Relaxed structures: MgTi3Fe4

In MgTi3Fe4, every Fe atom was replaced by Ni, Cu, Ru or Ir. Each began in the structure of MgTi3Fe4, and the atoms and the lattice relaxed within its symmetry.

MgTi3Ni4 (R-3m), relaxed in PBEsol:
{"group": "R-3m", "cell": {"a": 4.21, "c": 20.76}, "sites": [["Mg", "3a", 0, 0, 0], ["Ni", "6c", 0, 0, 0.1336], ["Ni", "6c", 0, 0, 0.3831], ["Ti", "3b", 0, 0, 0.5], ["Ti", "6c", 0, 0, 0.2534]]}

MgTi3Cu4 (R-3m), spin-polarized, relaxed in PBEsol:
{"group": "R-3m", "cell": {"a": 4.306, "c": 21.158}, "sites": [["Cu", "6c", 0, 0, 0.1269], ["Cu", "6c", 0, 0, 0.3773], ["Mg", "3a", 0, 0, 0], ["Ti", "3b", 0, 0, 0.5], ["Ti", "6c", 0, 0, 0.2501]]}

MgTi3Ru4 (R-3m), relaxed in PBEsol:
{"group": "R-3m", "cell": {"a": 4.324, "c": 20.999}, "sites": [["Mg", "3a", 0, 0, 0], ["Ru", "6c", 0, 0, 0.1273], ["Ru", "6c", 0, 0, 0.3789], ["Ti", "3b", 0, 0, 0.5], ["Ti", "6c", 0, 0, 0.253]]}

MgTi3Ir4 (R-3m), unstable to distortion according to a learned potential, relaxed in PBEsol:
{"group": "R-3m", "cell": {"a": 4.358, "c": 21.321}, "sites": [["Ir", "6c", 0, 0, 0.1286], ["Ir", "6c", 0, 0, 0.3777], ["Mg", "3a", 0, 0, 0], ["Ti", "3b", 0, 0, 0.5], ["Ti", "6c", 0, 0, 0.2525]]}

MgTi3Ir4 (R-3m), unstable to distortion according to a learned potential, relaxed in HSE06:
{"group": "R-3m", "cell": {"a": 4.371, "c": 21.496}, "sites": [["Ir", "6c", 0, 0, 0.1305], ["Ir", "6c", 0, 0, 0.381], ["Mg", "3a", 0, 0, 0], ["Ti", "3b", 0, 0, 0.5], ["Ti", "6c", 0, 0, 0.2534]]}

MgTi3Ru4 (R-3m), held on the lattice of MgTi3Fe4, relaxed in r2SCAN:
{"group": "R-3m", "cell": {"a": 4.305, "c": 21.237}, "sites": [["Mg", "3a", 0, 0, 0], ["Ru", "6c", 0, 0, 0.1271], ["Ru", "6c", 0, 0, 0.3786], ["Ti", "3b", 0, 0, 0.5], ["Ti", "6c", 0, 0, 0.2532]]}

MgTi3Ru4 (R-3m), held on the lattice of MgTi3Fe4, relaxed in PBEsol:
{"group": "R-3m", "cell": {"a": 4.148, "c": 20.212}, "sites": [["Mg", "3a", 0, 0, 0], ["Ru", "6c", 0, 0, 0.1267], ["Ru", "6c", 0, 0, 0.3779], ["Ti", "3b", 0, 0, 0.5], ["Ti", "6c", 0, 0, 0.2535]]}
